Relaxed structures: MoRh2Co

In MoRh2Co, a fraction x of the Co atoms was replaced by Ni. Every composition used one cell of 16 atoms with 4 of these sites, and the atoms and the lattice relaxed.

MoRh2Co (Amm2), spin-polarized, relaxed in r2SCAN:
{"group": "Amm2", "cell": {"a": 4.286, "b": 5.371, "c": 9.299}, "sites": [["Co", "4d", 0, 0.2498, 0.7526], ["Mo", "2a", 0, 0, 0.999], ["Mo", "2b", 0.5, 0, 0.6692], ["Rh", "2a", 0, 0, 0.5043], ["Rh", "2b", 0.5, 0, 0.1655], ["Rh", "4e", 0.5, 0.2489, 0.9102]]}

MoRh2Co (Amm2), spin-polarized, relaxed in PBEsol:
{"group": "Amm2", "cell": {"a": 4.222, "b": 5.36, "c": 9.203}, "sites": [["Co", "4d", 0, 0.2469, 0.7496], ["Mo", "2a", 0, 0, 0.9996], ["Mo", "2b", 0.5, 0, 0.6712], ["Rh", "2a", 0, 0, 0.5003], ["Rh", "2b", 0.5, 0, 0.1688], ["Rh", "4e", 0.5, 0.25, 0.4122]]}

Mo2Rh4CoNi (Ima2), spin-polarized, relaxed in PBEsol:
{"group": "Ima2", "cell": {"a": 8.464, "b": 5.359, "c": 9.214}, "sites": [["Co", "4b", 0.25, 0.2457, 0.5006], ["Mo", "4a", 0, 0, 0.5792], ["Mo", "4b", 0.25, 0.0008, 0.2497], ["Ni", "4b", 0.25, 0.7467, 0.9996], ["Rh", "4a", 0, 0, 0.0822], ["Rh", "4b", 0.25, 0.5024, 0.2495], ["Rh", "8c", 0.0022, 0.2499, 0.3379]]}

Mo4Rh8CoNi3 (Cm), spin-polarized, relaxed in PBEsol:
{"group": "Cm", "cell": {"a": 10.657, "b": 8.468, "c": 5.363, "beta": 120.11}, "sites": [["Co", "2a", 0.2505, 0, 0.9952], ["Mo", "2a", 0.0013, 0, 0], ["Mo", "2a", 0.4995, 0, 0.9988], ["Mo", "4b", 0.1707, 0.2482, 0.6721], ["Ni", "2a", 0.2489, 0.5, 0.5016], ["Ni", "2a", 0.25, 0, 0.5039], ["Ni", "2a", 0.2506, 0.5, 0.9977], ["Rh", "2a", 0.0008, 0.5, 0.5011], ["Rh", "2a", 0.0013, 0, 0.4988], ["Rh", "4b", 0.1675, 0.249, 0.1678], ["Rh", "4b", 0.4119, 0.2512, 0.663], ["Rh", "4b", 0.412, 0.2486, 0.1621]]}

MoRh2Ni (Amm2), relaxed in r2SCAN:
{"group": "Amm2", "cell": {"a": 4.261, "b": 5.383, "c": 9.274}, "sites": [["Mo", "2a", 0, 0, 0.0001], ["Mo", "2b", 0.5, 0, 0.6709], ["Ni", "4d", 0, 0.2459, 0.7504], ["Rh", "2a", 0, 0, 0.503], ["Rh", "2b", 0.5, 0, 0.1665], ["Rh", "4e", 0.5, 0.2493, 0.9111]]}

MoRh2Ni (Amm2), relaxed in PBEsol:
{"group": "Amm2", "cell": {"a": 4.245, "b": 5.358, "c": 9.226}, "sites": [["Mo", "2a", 0, 0, 0.0003], ["Mo", "2b", 0.5, 0, 0.6704], ["Ni", "4d", 0, 0.2461, 0.7503], ["Rh", "2a", 0, 0, 0.5021], ["Rh", "2b", 0.5, 0, 0.1669], ["Rh", "4e", 0.5, 0.2495, 0.9116]]}
